Crystal record: Hf3TiCN3 (P3m1)

This crystal was modelled from Hf3ZrCN3 (P3m1; itself made from HfN by substitution) by replacing Zr by Ti.

How was it computed?
Structure relaxed by r2SCAN in our DFT code. Relaxed separately: PBEsol (our DFT code).

Computing times, on virtual CPUs of a shared AMD EPYC server
Method | k-points | One run
r2SCAN (our DFT code) | 15×15×4 | 1.6 min on 1 CPU
PBEsol (our DFT code) | 15×15×4 | 63 s on 1 CPU
v2-sregTM (VASP) | 15×15×4 | not given
TPSS (VASP) | 15×15×4 | not given
HSE06 (our DFT code) | 12×12×3 | 58 s on 6 CPUs
PBEsol+DMFT (w2dynamics) | 16×16×4 | not given
One run is the wall time to compute the 8-atom cell from scratch, at fixed geometry with those k-points, plus any analysis of its bands, orbitals and charges, which differs between methods. DMFT's k-points and times are for primitive cells, which can have fewer atoms, and one run covers its bands and all the iterations of its loop.

The formation energy's elemental references include diamond-cubic C. The resistivity is only the part that phonons cause in a perfect, ordered crystal, by the Boltzmann equation with harmonic phonons and no thermal expansion. In tests, half of 74 compounds measured 1.1 to 2 times r2SCAN's value, or 1.2 to 2.1 times PBEsol's, in part from their defects. A quarter measured more, carbides often several times as much, and a few about a third less than was computed. Spin-orbit coupling is left out, and can matter with Hf: in tests with Ta, W, Re, Ir and Pt, leaving it out put the resistivity 4 to 36% low. The mean over directions is the inverse of the mean conductivity, and is near a polycrystal's value.

Where are the atoms?
The crystal is trigonal (P3m1). Its primitive cell in POSCAR format:
Hf3TiCN3
1.0
3.1207 0 0
-1.5603 2.7026 0
0 0 10.7649
C N Ti Hf
1 3 1 3
Direct
0 0 0.0025
0 0 0.2603
0 0 0.4941
0 0 0.7434
0.6667 0.3333 0.3752
0.3333 0.6667 0.1281
0.6667 0.3333 0.8779
0.3333 0.6667 0.6184

What is known of its stability?
At 0 K, r2SCAN finds no imaginary vibration in a supercell of 400 atoms.

What does the calculation predict?
Property | r2SCAN | PBEsol
Formation energy (eV/atom) | −1.574 | −1.536
Volume per atom (Å³) | 11.35 | 11.14
Resistivity from phonons at 300 K (mean over directions), in μΩ cm | 29.7 | 22.9
Bulk modulus (GPa) | n/a | 265

It has no band gap in r2SCAN, and the states at the Fermi level are mainly Hf d and Ti d. It has none in HSE06 either. Dynamical mean-field theory (PBEsol+DMFT in w2dynamics; U = 4.6 eV and J = 0.57 eV on Ti d; a static U of 6 eV on N p) describes the paramagnet at 600 K. Such results depend on U and J, and some true Mott insulators stay metals. The paramagnet is a Fermi liquid. It has a mass enhancement of 1.0 and no large unscreened d moment.